Relaxed structures: Sn3SiC4

In Sn3SiC4, every Sn atom was replaced by Mo, Ta or W. Each began in the structure of Sn3SiC4, and the atoms and the lattice relaxed within its symmetry.

W3SiC4 (P-43m), held on the lattice of Sn3SiC4, relaxed in PBEsol (Quantum ESPRESSO):
{"group": "P-43m", "cell": {"a": 4.855}, "sites": [["C", "4e", 0.241, 0.241, 0.759], ["Si", "1a", 0, 0, 0], ["W", "3c", 0, 0.5, 0.5]]}
